Tetragonal Rb2AgBiCl6 from first principles

The starting structure is a calculated one from the Open Quantum Materials Database.

How was it computed?
The geometry is from HSE06 (our DFT code, 420 eV cutoff) under symmetry constraints. Values from r2SCAN (our DFT code), the machine-learned potential PET-OMAD-S and r2SCAN+D3(BJ)-ATM (our DFT code) follow a separate relaxation.

Computing times, on virtual CPUs of a shared AMD EPYC server
Method | k-points | One run
HSE06 (our DFT code) | 5×5×5 | 37 s on 6 CPUs
HSE06 (VASP) | 2×2×2 | not given
r2SCAN (our DFT code) | 5×5×5 | 55 s on 1 CPU
r2SCAN+D3(BJ)-ATM (our DFT code) | 5×5×5 | 36 s on 1 CPU
HISS (our DFT code) | 3×3×3 | 39 s on 2 CPUs
PET-OMAD-S | n/a | under 1 s on 1 CPU
One run is the wall time to compute the 10-atom cell from scratch, at fixed geometry with those k-points, plus any analysis of its bands, orbitals and charges, which differs between methods. Semilocal runs correct the energies, forces and stresses of HSE06 (VASP) for a coarse k-mesh, and a single run's time leaves them out.

Spin-orbit coupling is left out of the properties listed below, though the crystal holds Bi.

Where are the atoms?
The crystal is tetragonal (I4/m). Its primitive cell in fractional coordinates:
a, b, c = 7.654, 7.654, 7.654 Å; α, β, γ = 121.6°, 121.6°, 87.25°
Cl 0.2554 0.2554 0
Cl 0.7446 0.7446 0
Cl 0.3129 0.1891 0.502
Cl 0.6871 0.8109 0.498
Cl 0.1891 0.6871 0.8762
Cl 0.8109 0.3129 0.1238
Rb 0.75 0.25 0.5
Rb 0.25 0.75 0.5
Ag 0 0 0
Bi 0.5 0.5 0

Rb has 8 Cl at 3.41 to 3.73 Å; Ag has 6 Cl at 2.73 to 2.83 Å; Bi has 6 Cl at 2.71 Å.

What does the calculation predict?
Property | HSE06 | r2SCAN | PET-OMAD-S | r2SCAN+D3(BJ)-ATM
Band gap (eV) | 3.26 | 2.50 | n/a | 2.51
Formation energy (eV/atom) | −1.417 | −1.549 | −1.343 | −1.592
Volume per atom (Å³) | 30.90 | 30.17 | 29.19 | 29.67
Harmonic-mean electron mass (m_e) | n/a | 0.512 | n/a | 0.527
Harmonic-mean hole mass (m_e) | n/a | 0.54 | n/a | 0.54
Highest TO phonon at Γ (cm⁻¹) | n/a | n/a | 266 | n/a

In HSE06 the gap is indirect; the valence edge is mainly Cl p and Ag d; the conduction edge is mainly Bi p and Ag s.

What is known of its stability?
At 0 K, PBEsol in our DFT code finds a vibration that is very soft or unstable.